Relaxed structures: Sc6InGaAl4N12

In Sc6InGaAl4N12, every Ga atom was replaced by B or Y. Each began in the structure of Sc6InGaAl4N12, and the atoms and the lattice relaxed within its symmetry.

Sc6InGaAl4N12 (Cm), relaxed in PBEsol (VASP):
{"group": "Cm", "cell": {"a": 32.162, "b": 3.34, "c": 5.797, "beta": 100.32}, "sites": [["Al", "2a", 0.4212, 0, 0.4196], ["Al", "2a", 0.4219, 0.5, 0.9236], ["Al", "2a", 0.496, 0, 0.8249], ["Al", "2a", 0.4971, 0.5, 0.3341], ["Ga", "2a", 0.0771, 0.5, 0.5782], ["In", "2a", 0.0773, 0, 0.0768], ["N", "2a", 0.0556, 0.5, 0.8675], ["N", "2a", 0.0575, 0, 0.4099], ["N", "2a", 0.1394, 0.5, 0.6396], ["N", "2a", 0.1457, 0, 0.1449], ["N", "2a", 0.2287, 0, 0.5657], ["N", "2a", 0.2302, 0.5, 0.0614], ["N", "2a", 0.3167, 0, 0.3188], ["N", "2a", 0.3176, 0.5, 0.817], ["N", "2a", 0.4051, 0.5, 0.2382], ["N", "2a", 0.4063, 0, 0.7398], ["N", "2a", 0.4807, 0, 0.4783], ["N", "2a", 0.4819, 0.5, 0.9837], ["Sc", "2a", 0.1619, 0, 0.4988], ["Sc", "2a", 0.1638, 0.5, 0.9921], ["Sc", "2a", 0.25, 0, 0.2525], ["Sc", "2a", 0.2512, 0.5, 0.7504], ["Sc", "2a", 0.3379, 0.5, 0.172], ["Sc", "2a", 0.339, 0, 0.6723]]}

Sc6InBAl4N12 (Cm), unstable to distortion according to a learned potential, relaxed in PBEsol (VASP):
{"group": "Cm", "cell": {"a": 31.451, "b": 3.307, "c": 5.722, "beta": 99.25}, "sites": [["Al", "2a", 0.003, 0, 0.339], ["Al", "2a", 0.4225, 0, 0.4149], ["Al", "2a", 0.4248, 0.5, 0.9276], ["Al", "2a", 0.4986, 0, 0.8073], ["B", "2a", 0.0814, 0.5, 0.6017], ["In", "2a", 0.0764, 0, 0.0608], ["N", "2a", 0.0594, 0.5, 0.8208], ["N", "2a", 0.0643, 0, 0.4312], ["N", "2a", 0.1293, 0.5, 0.6372], ["N", "2a", 0.1462, 0, 0.1359], ["N", "2a", 0.2211, 0, 0.5816], ["N", "2a", 0.2302, 0.5, 0.0716], ["N", "2a", 0.3146, 0, 0.3316], ["N", "2a", 0.3169, 0.5, 0.8212], ["N", "2a", 0.405, 0.5, 0.237], ["N", "2a", 0.4092, 0, 0.7433], ["N", "2a", 0.4827, 0, 0.4662], ["N", "2a", 0.4867, 0.5, 0.9805], ["Sc", "2a", 0.1521, 0, 0.4901], ["Sc", "2a", 0.1632, 0.5, 0.9796], ["Sc", "2a", 0.2464, 0, 0.2677], ["Sc", "2a", 0.2493, 0.5, 0.754], ["Sc", "2a", 0.3362, 0.5, 0.1784], ["Sc", "2a", 0.3404, 0, 0.6808]]}

Sc6YInAl4N12 (Cm), relaxed in PBEsol (VASP):
{"group": "Cm", "cell": {"a": 32.42, "b": 3.401, "c": 5.87, "beta": 100.32}, "sites": [["Al", "2a", 0.419, 0.5, 0.9194], ["Al", "2a", 0.4199, 0, 0.4177], ["Al", "2a", 0.4923, 0.5, 0.6621], ["Al", "2a", 0.4928, 0, 0.1531], ["In", "2a", 0.0772, 0, 0.0757], ["N", "2a", 0.051, 0, 0.7242], ["N", "2a", 0.0519, 0.5, 0.209], ["N", "2a", 0.1464, 0, 0.1483], ["N", "2a", 0.1486, 0.5, 0.6518], ["N", "2a", 0.2326, 0.5, 0.3985], ["N", "2a", 0.2336, 0, 0.9029], ["N", "2a", 0.3181, 0.5, 0.8174], ["N", "2a", 0.3185, 0, 0.3198], ["N", "2a", 0.404, 0, 0.0702], ["N", "2a", 0.4049, 0.5, 0.57], ["N", "2a", 0.4777, 0.5, 0.9782], ["N", "2a", 0.4792, 0, 0.4763], ["Sc", "2a", 0.1668, 0.5, 0.3347], ["Sc", "2a", 0.1678, 0, 0.8373], ["Sc", "2a", 0.2522, 0.5, 0.7525], ["Sc", "2a", 0.2529, 0, 0.2551], ["Sc", "2a", 0.3377, 0, 0.0039], ["Sc", "2a", 0.3385, 0.5, 0.5048], ["Y", "2a", 0.0763, 0.5, 0.5772]]}
